Relaxed structures: Cs2AgSbCl6

In Cs2AgSbCl6 at 6 GPa, every Sb atom was replaced by P, As or Bi. Each began in the structure of Cs2AgSbCl6, and the atoms and the lattice relaxed at 6 GPa within its symmetry.

Cs2AgPCl6 (P4/mmm), at 6 GPa, relaxed in PBE (GPAW):
{"group": "P4/mmm", "cell": {"a": 4.901, "c": 10.127}, "sites": [["Ag", "1d", 0.5, 0.5, 0.5], ["Cl", "2e", 0, 0.5, 0.5], ["Cl", "2f", 0, 0.5, 0], ["Cl", "2h", 0.5, 0.5, 0.2292], ["Cs", "2g", 0, 0, 0.2583], ["P", "1c", 0.5, 0.5, 0]]}

Cs2AgAsCl6 (P4/mmm), at 6 GPa, relaxed in PBE (GPAW):
{"group": "P4/mmm", "cell": {"a": 4.971, "c": 10.233}, "sites": [["Ag", "1d", 0.5, 0.5, 0.5], ["As", "1c", 0.5, 0.5, 0], ["Cl", "2e", 0, 0.5, 0.5], ["Cl", "2f", 0, 0.5, 0], ["Cl", "2h", 0.5, 0.5, 0.2364], ["Cs", "2g", 0, 0, 0.2641]]}

Cs2AgBiCl6 (P4/mmm), at 6 GPa, relaxed in PBE (GPAW):
{"group": "P4/mmm", "cell": {"a": 5.206, "c": 10.411}, "sites": [["Ag", "1d", 0.5, 0.5, 0.5], ["Bi", "1c", 0.5, 0.5, 0], ["Cl", "2e", 0, 0.5, 0.5], ["Cl", "2f", 0, 0.5, 0], ["Cl", "2h", 0.5, 0.5, 0.2506], ["Cs", "2g", 0, 0, 0.285]]}
